Relaxed structures: TlAgMnSnI6

In TlAgMnSnI6, every Ag atom was replaced by K or In. Each began in the structure of TlAgMnSnI6, and the atoms and the lattice relaxed within its symmetry.

TlAgMnSnI6 (R3), spin-polarized, relaxed in HSE06 (VASP):
{"group": "R3", "cell": {"a": 8.003, "c": 20.917}, "sites": [["Ag", "3a", 0, 0, 0.8079], ["I", "9b", 0.0027, 0.6933, 0.0802], ["I", "9b", 0.0822, 0.3527, 0.5826], ["Mn", "3a", 0, 0, 0.0049], ["Sn", "3a", 0, 0, 0.4971], ["Tl", "3a", 0, 0, 0.2017]]}

TlAgMnSnI6 (R3), spin-polarized, relaxed in LDA (SIESTA):
{"group": "R3", "cell": {"a": 7.47, "c": 20.513}, "sites": [["Ag", "3a", 0, 0, 0.8268], ["I", "9b", 0.0039, 0.6564, 0.4074], ["I", "9b", 0.0548, 0.3455, 0.59], ["Mn", "3a", 0, 0, 0.0042], ["Sn", "3a", 0, 0, 0.4918], ["Tl", "3a", 0, 0, 0.1847]]}

KTlMnSnI6 (R3), spin-polarized, relaxed in PBEsol (GPAW):
{"group": "R3", "cell": {"a": 8.223, "c": 20.006}, "sites": [["I", "9b", 0.0199, 0.4169, 0.7465], ["I", "9b", 0.0891, 0.735, 0.5848], ["K", "3a", 0, 0, 0.2173], ["Mn", "3a", 0, 0, 0.0003], ["Sn", "3a", 0, 0, 0.4977], ["Tl", "3a", 0, 0, 0.7909]]}

KTlMnSnI6 (R3), spin-polarized, relaxed in r2SCAN (VASP):
{"group": "R3", "cell": {"a": 8.371, "c": 20.354}, "sites": [["I", "9b", 0.018, 0.4191, 0.7473], ["I", "9b", 0.0871, 0.7346, 0.5847], ["K", "3a", 0, 0, 0.218], ["Mn", "3a", 0, 0, 0.9998], ["Sn", "3a", 0, 0, 0.4984], ["Tl", "3a", 0, 0, 0.7876]]}

KTlMnSnI6 (R3), spin-polarized, relaxed in LDA (SIESTA):
{"group": "R3", "cell": {"a": 8.035, "c": 19.607}, "sites": [["I", "9b", 0.0181, 0.4088, 0.7449], ["I", "9b", 0.0779, 0.7259, 0.5874], ["K", "3a", 0, 0, 0.2105], ["Mn", "3a", 0, 0, 0.0004], ["Sn", "3a", 0, 0, 0.4986], ["Tl", "3a", 0, 0, 0.7936]]}

TlInMnSnI6 (R3), spin-polarized, relaxed in PBEsol (GPAW):
{"group": "R3", "cell": {"a": 8.166, "c": 20.098}, "sites": [["I", "9b", 0.0211, 0.4179, 0.7477], ["I", "9b", 0.0818, 0.7282, 0.5864], ["In", "3a", 0, 0, 0.2035], ["Mn", "3a", 0, 0, 0.9993], ["Sn", "3a", 0, 0, 0.5008], ["Tl", "3a", 0, 0, 0.7938]]}

TlInMnSnI6 (R3), spin-polarized, relaxed in r2SCAN (VASP):
{"group": "R3", "cell": {"a": 8.356, "c": 20.353}, "sites": [["I", "9b", 0.0205, 0.4217, 0.7488], ["I", "9b", 0.0866, 0.7341, 0.5855], ["In", "3a", 0, 0, 0.2068], ["Mn", "3a", 0, 0, 0], ["Sn", "3a", 0, 0, 0.5017], ["Tl", "3a", 0, 0, 0.7887]]}

TlInMnSnI6 (R3), spin-polarized, relaxed in LDA (SIESTA):
{"group": "R3", "cell": {"a": 7.992, "c": 19.727}, "sites": [["I", "9b", 0.0188, 0.41, 0.7453], ["I", "9b", 0.0739, 0.7229, 0.5887], ["In", "3a", 0, 0, 0.2025], ["Mn", "3a", 0, 0, 0.9994], ["Sn", "3a", 0, 0, 0.5005], ["Tl", "3a", 0, 0, 0.7958]]}

KTlMnSnI6 (R3), held on the lattice of TlAgMnSnI6, spin-polarized, relaxed in HSE06 (VASP):
{"group": "R3", "cell": {"a": 8.003, "c": 20.928}, "sites": [["I", "9b", 0.0093, 0.6022, 0.7444], ["I", "9b", 0.0739, 0.3434, 0.5892], ["K", "3a", 0, 0, 0.7949], ["Mn", "3a", 0, 0, 0.0005], ["Sn", "3a", 0, 0, 0.5013], ["Tl", "3a", 0, 0, 0.2024]]}

KTlMnSnI6 (R3), held on the lattice of TlAgMnSnI6, spin-polarized, relaxed in PBEsol (GPAW):
{"group": "R3", "cell": {"a": 7.764, "c": 20.575}, "sites": [["I", "9b", 0.0058, 0.607, 0.7415], ["I", "9b", 0.0619, 0.3403, 0.5924], ["K", "3a", 0, 0, 0.8019], ["Mn", "3a", 0, 0, 0.9999], ["Sn", "3a", 0, 0, 0.5014], ["Tl", "3a", 0, 0, 0.1951]]}

KTlMnSnI6 (R3), held on the lattice of TlAgMnSnI6, spin-polarized, relaxed in r2SCAN (VASP):
{"group": "R3", "cell": {"a": 7.943, "c": 20.911}, "sites": [["I", "9b", 0.008, 0.6054, 0.7433], ["I", "9b", 0.0704, 0.3418, 0.5901], ["K", "3a", 0, 0, 0.798], ["Mn", "3a", 0, 0, 0.0002], ["Sn", "3a", 0, 0, 0.5007], ["Tl", "3a", 0, 0, 0.2008]]}

KTlMnSnI6 (R3), held on the lattice of TlAgMnSnI6, spin-polarized, relaxed in LDA (SIESTA):
{"group": "R3", "cell": {"a": 7.47, "c": 20.515}, "sites": [["I", "9b", 0.0016, 0.3738, 0.2635], ["I", "9b", 0.0392, 0.7028, 0.0697], ["K", "3a", 0, 0, 0.8167], ["Mn", "3a", 0, 0, 0.0002], ["Sn", "3a", 0, 0, 0.4999], ["Tl", "3a", 0, 0, 0.1836]]}
